Tetragonal ScCoNiGe2 from first principles

The starting structure is a calculated one from the Alexandria database (agm005016408).

How was it computed?
Structure relaxed by PBEsol in the program VASP. Also run on that structure: OFR2 (VASP) and r2SCAN (GPAW). Relaxed separately: the machine-learned potential SevenNet-0.

Computing times, on virtual CPUs of a shared Intel Xeon server
Method | k-points | One run
PBEsol (VASP) | 10×10×10 | not given
OFR2 (VASP) | 10×10×10 | not given
r2SCAN (GPAW) | 10×10×10 | 23 min on 8 CPUs
SevenNet-0 | n/a | under 1 s on 1 CPU
PBEsol+DMFT (w2dynamics) | 12×12×12 | not given
One run is the wall time to compute the 5-atom cell from scratch, at fixed geometry with those k-points, plus any analysis of its bands, orbitals and charges, which differs between methods. DMFT's k-points and times are for primitive cells, which can have fewer atoms, and one run covers its bands and all the iterations of its loop.

OFR2 is an orbital-free form of r2SCAN, made for metals, which takes the density's Laplacian in place of the kinetic energy density. The density of states is a broadened average over interpolated bands, and can be 20% or more from the value at the Fermi level itself. Bulk ScCoNiGe2 was computed with parallel spins. At its relaxed geometry under PBEsol, the lower of two antiparallel starts ends within 15 meV per magnetic atom, so the true order is left open.

What does the calculation predict?
Property | Method and value
Formation energy (eV/atom) | PBEsol gives −0.601, SevenNet-0 gives −0.595
Spin moment per atom (μB) | PBEsol gives 0.17, OFR2 gives 0.21, r2SCAN gives 0.25
Volume per atom (Å³) | PBEsol gives 14.52, SevenNet-0 gives 15.00
Bulk modulus (GPa) | SevenNet-0 gives 133
Density of states at E_F (states/eV per atom) | PBEsol gives 0.71, OFR2 gives 0.55, r2SCAN gives 0.47

It has no band gap in PBEsol, and the states at the Fermi level are mainly Co d and Sc d. Dynamical mean-field theory (PBEsol+DMFT in w2dynamics; U = 7.3 eV and J = 0.88 eV on Co d; U = 8.5 eV and J = 0.93 eV on Ni d) describes the paramagnet at 600 K. Such results depend on U and J. The paramagnet is a Fermi liquid. It has a mass enhancement of 1.4 and no large unscreened d moment.

What is known of its stability?
At 0 K, SevenNet-0 finds no imaginary vibration in a supercell of 40 atoms.

Where are the atoms?
data_ScCoNiGe2
_symmetry_space_group_name_H-M 'I-4m2'
_symmetry_Int_Tables_number 119
_cell_length_a 3.818
_cell_length_b 3.818
_cell_length_c 9.957
_cell_angle_alpha 90
_cell_angle_beta 90
_cell_angle_gamma 90
loop_
_atom_site_label
_atom_site_fract_x
_atom_site_fract_y
_atom_site_fract_z
Sc1 0 0 0
Co1 0 0.5 0.25
Ni1 0.5 0 0.25
Ge1 0 0 0.3784